Relaxed structures: Hf2NbSe2Te4

Biaxial strain was applied to Hf2NbSe2Te4 in the (0001) plane. Positive strain is tensile. The atoms and the rest of the lattice relaxed, so that the only stress is the imposed one.

Hf2NbSe2Te4 (P3m1), relaxed in rev-vdW-DF2 (VASP):
{"group": "P3m1", "cell": {"a": 3.759, "c": 19.744}, "sites": [["Hf", "1a", 0, 0, 0.0047], ["Hf", "1a", 0, 0, 0.3346], ["Nb", "1a", 0, 0, 0.6608], ["Se", "1b", "1/3", "2/3", 0.4145], ["Se", "1c", "2/3", "1/3", 0.2548], ["Te", "1b", "1/3", "2/3", 0.0989], ["Te", "1b", "1/3", "2/3", 0.7519], ["Te", "1c", "2/3", "1/3", 0.5694], ["Te", "1c", "2/3", "1/3", 0.9103]]}

Hf2NbSe2Te4 (P3m1), +1.5% biaxial strain in the (0001) plane, relaxed in r2SCAN+D3(BJ) (VASP):
{"group": "P3m1", "cell": {"a": 3.843, "c": 19.678}, "sites": [["Hf", "1a", 0, 0, 0.0043], ["Hf", "1a", 0, 0, 0.3345], ["Nb", "1a", 0, 0, 0.6613], ["Se", "1b", "1/3", "2/3", 0.4115], ["Se", "1c", "2/3", "1/3", 0.2577], ["Te", "1b", "1/3", "2/3", 0.0954], ["Te", "1b", "1/3", "2/3", 0.7501], ["Te", "1c", "2/3", "1/3", 0.5722], ["Te", "1c", "2/3", "1/3", 0.913]]}

Hf2NbSe2Te4 (P3m1), +1.5% biaxial strain in the (0001) plane, relaxed in rev-vdW-DF2 (VASP):
{"group": "P3m1", "cell": {"a": 3.815, "c": 19.586}, "sites": [["Hf", "1a", 0, 0, 0.0043], ["Hf", "1a", 0, 0, 0.3347], ["Nb", "1a", 0, 0, 0.6611], ["Se", "1b", "1/3", "2/3", 0.414], ["Se", "1c", "2/3", "1/3", 0.2556], ["Te", "1b", "1/3", "2/3", 0.098], ["Te", "1b", "1/3", "2/3", 0.7517], ["Te", "1c", "2/3", "1/3", 0.5701], ["Te", "1c", "2/3", "1/3", 0.9105]]}

Hf2NbSe2Te4 (P3m1), +3% biaxial strain in the (0001) plane, relaxed in r2SCAN+D3(BJ) (VASP):
{"group": "P3m1", "cell": {"a": 3.9, "c": 19.534}, "sites": [["Hf", "1a", 0, 0, 0.0041], ["Hf", "1a", 0, 0, 0.3347], ["Nb", "1a", 0, 0, 0.6613], ["Se", "1b", "1/3", "2/3", 0.4108], ["Se", "1c", "2/3", "1/3", 0.2586], ["Te", "1b", "1/3", "2/3", 0.0948], ["Te", "1b", "1/3", "2/3", 0.7495], ["Te", "1c", "2/3", "1/3", 0.5728], ["Te", "1c", "2/3", "1/3", 0.9134]]}

Hf2NbSe2Te4 (P3m1), +3% biaxial strain in the (0001) plane, relaxed in rev-vdW-DF2 (VASP):
{"group": "P3m1", "cell": {"a": 3.872, "c": 19.402}, "sites": [["Hf", "1a", 0, 0, 0.004], ["Hf", "1a", 0, 0, 0.3347], ["Nb", "1a", 0, 0, 0.6615], ["Se", "1b", "1/3", "2/3", 0.4134], ["Se", "1c", "2/3", "1/3", 0.2561], ["Te", "1b", "1/3", "2/3", 0.0969], ["Te", "1b", "1/3", "2/3", 0.7517], ["Te", "1c", "2/3", "1/3", 0.5709], ["Te", "1c", "2/3", "1/3", 0.9108]]}

Hf2NbSe2Te4 (P3m1), +4.5% biaxial strain in the (0001) plane, relaxed in r2SCAN+D3(BJ) (VASP):
{"group": "P3m1", "cell": {"a": 3.957, "c": 19.371}, "sites": [["Hf", "1a", 0, 0, 0.004], ["Hf", "1a", 0, 0, 0.3349], ["Nb", "1a", 0, 0, 0.6613], ["Se", "1b", "1/3", "2/3", 0.4102], ["Se", "1c", "2/3", "1/3", 0.2595], ["Te", "1b", "1/3", "2/3", 0.0941], ["Te", "1b", "1/3", "2/3", 0.749], ["Te", "1c", "2/3", "1/3", 0.5733], ["Te", "1c", "2/3", "1/3", 0.9138]]}

Hf2NbSe2Te4 (P3m1), +4.5% biaxial strain in the (0001) plane, relaxed in rev-vdW-DF2 (VASP):
{"group": "P3m1", "cell": {"a": 3.928, "c": 19.225}, "sites": [["Hf", "1a", 0, 0, 0.0039], ["Hf", "1a", 0, 0, 0.3347], ["Nb", "1a", 0, 0, 0.6616], ["Se", "1b", "1/3", "2/3", 0.4128], ["Se", "1c", "2/3", "1/3", 0.2569], ["Te", "1b", "1/3", "2/3", 0.0962], ["Te", "1b", "1/3", "2/3", 0.7513], ["Te", "1c", "2/3", "1/3", 0.5714], ["Te", "1c", "2/3", "1/3", 0.9112]]}

Hf2NbSe2Te4 (P3m1), +4.5% biaxial strain in the (0001) plane, other dimensions held, relaxed in r2SCAN+D3(BJ) (VASP):
{"group": "P3m1", "cell": {"a": 3.957, "c": 19.845}, "sites": [["Hf", "1a", 0, 0, 0.0036], ["Hf", "1a", 0, 0, 0.3349], ["Nb", "1a", 0, 0, 0.6616], ["Se", "1b", "1/3", "2/3", 0.4086], ["Se", "1c", "2/3", "1/3", 0.2611], ["Te", "1b", "1/3", "2/3", 0.0919], ["Te", "1b", "1/3", "2/3", 0.7475], ["Te", "1c", "2/3", "1/3", 0.5754], ["Te", "1c", "2/3", "1/3", 0.9153]]}

Hf2NbSe2Te4 (P3m1), +4.5% biaxial strain in the (0001) plane, other dimensions held, relaxed in rev-vdW-DF2 (VASP):
{"group": "P3m1", "cell": {"a": 3.928, "c": 19.744}, "sites": [["Hf", "1a", 0, 0, 0.0033], ["Hf", "1a", 0, 0, 0.3348], ["Nb", "1a", 0, 0, 0.662], ["Se", "1b", "1/3", "2/3", 0.411], ["Se", "1c", "2/3", "1/3", 0.2588], ["Te", "1b", "1/3", "2/3", 0.0936], ["Te", "1b", "1/3", "2/3", 0.7498], ["Te", "1c", "2/3", "1/3", 0.5739], ["Te", "1c", "2/3", "1/3", 0.9127]]}
